Relaxed structures: Sn2SSe

In a sheet of Sn2SSe, every Sn atom was replaced by Ge or Pb. Each began in the structure of Sn2SSe, and the atoms and the in-plane lattice relaxed within its symmetry.

A sheet of Sn2SSe, relaxed in rev-vdW-DF2 (VASP):
8
Lattice="0 4.1362 0 -4.3751 0 0 0 0 21.5605" pbc="T T F"
Sn -2.526 1.034 6.554
Se -0.102 3.102 6.729
S -2.269 1.034 9.158
Sn -0.523 3.102 9.459
Sn -3.852 1.034 12.102
S -2.106 3.102 12.402
Se -4.273 1.034 14.832
Sn -1.85 3.102 15.007

A sheet of Ge2SSe, relaxed in rev-vdW-DF2 (VASP):
8
Lattice="0 3.8006 0 -4.3468 0 0 0 0 20.9272" pbc="T T F"
Ge -2.573 0.95 6.557
Se -4.337 2.85 6.661
S -2.16 0.95 8.94
Ge -0.557 2.85 9.19
Ge -3.79 0.95 11.737
S -2.187 2.85 11.987
Se -0.009 0.95 14.266
Ge -1.774 2.85 14.37

A sheet of Pb2SSe, relaxed in rev-vdW-DF2 (VASP):
8
Lattice="0 4.2941 0 -4.2941 0 0 0 0 21.6902" pbc="T T F"
Se -1.074 3.221 6.386
Pb -3.221 1.074 6.462
S -3.221 1.074 9.238
Pb -1.074 3.221 9.289
Pb -3.221 1.074 12.401
S -1.074 3.221 12.453
Pb -1.074 3.221 15.228
Se -3.221 1.074 15.304

A sheet of Pb2SSe, held on the lattice of Sn2SSe, relaxed in rev-vdW-DF2 (VASP):
8
Lattice="0 4.1367 0 -4.3747 0 0 0 0 21.5605" pbc="T T F"
Se -1.075 3.103 6.319
Pb -3.261 1.034 6.39
S -3.262 1.034 9.175
Pb -1.085 3.103 9.231
Pb -3.29 1.034 12.33
S -1.113 3.103 12.385
Se -3.299 1.034 15.242
Pb -1.114 3.103 15.171
